Relaxed structures: SrCu2B2O6

In SrCu2B2O6, every B atom was replaced by Al or P. Each began in the structure of SrCu2B2O6, and the atoms and the lattice relaxed within its symmetry.

SrCu2B2O6 (I4/mcm), spin-polarized, not the ground state, relaxed in PBE (GPAW):
{"group": "I4/mcm", "cell": {"a": 9.127, "c": 6.873}, "sites": [["B", "8h", 0.2011, 0.2989, 0.5], ["Cu", "8h", 0.1177, 0.3823, 0], ["O", "8h", 0.0949, 0.4051, 0.5], ["O", "16k", 0.1503, 0.1681, 0], ["Sr", "4a", 0, 0, 0.25]]}

SrCu2B2O6 (I4/mcm), spin-polarized, not the ground state, relaxed in WC (SIESTA):
{"group": "I4/mcm", "cell": {"a": 9.028, "c": 6.613}, "sites": [["B", "8h", 0.2013, 0.2987, 0.5], ["Cu", "8h", 0.1178, 0.3822, 0], ["O", "8h", 0.0938, 0.4062, 0.5], ["O", "16k", 0.148, 0.1678, 0], ["Sr", "4a", 0, 0, 0.25]]}

SrCu2Al2O6 (I4/mcm), unstable to distortion according to a learned potential, relaxed in WC (SIESTA):
{"group": "I4/mcm", "cell": {"a": 9.71, "c": 6.278}, "sites": [["Al", "8h", 0.2084, 0.2916, 0.5], ["Cu", "8h", 0.1104, 0.3896, 0], ["O", "8h", 0.0846, 0.4154, 0.5], ["O", "16k", 0.113, 0.1861, 0], ["Sr", "4a", 0, 0, 0.25]]}

SrCu2P2O6 (I4/mcm), unstable to distortion according to a learned potential, relaxed in WC (SIESTA):
{"group": "I4/mcm", "cell": {"a": 9.738, "c": 6.247}, "sites": [["Cu", "8h", 0.0921, 0.4079, 0], ["O", "8h", 0.1148, 0.3852, 0.5], ["O", "16k", 0.1202, 0.1722, 0], ["P", "8h", 0.2281, 0.2719, 0.5], ["Sr", "4a", 0, 0, 0.25]]}

SrCu2P2O6 (I4/mcm), held on the lattice of SrCu2B2O6, relaxed in PBE (GPAW):
{"group": "I4/mcm", "cell": {"a": 9.126, "c": 6.87}, "sites": [["Cu", "8h", 0.1054, 0.3946, 0], ["O", "8h", 0.1065, 0.3935, 0.5], ["O", "16k", 0.1206, 0.1558, 0], ["P", "8h", 0.2246, 0.2754, 0.5], ["Sr", "4a", 0, 0, 0.25]]}

SrCu2P2O6 (I4/mcm), held on the lattice of SrCu2B2O6, relaxed in WC (SIESTA):
{"group": "I4/mcm", "cell": {"a": 9.027, "c": 6.613}, "sites": [["Cu", "8h", 0.0997, 0.4003, 0], ["O", "8h", 0.1104, 0.3896, 0.5], ["O", "16k", 0.1128, 0.1624, 0], ["P", "8h", 0.2294, 0.2706, 0.5], ["Sr", "4a", 0, 0, 0.25]]}
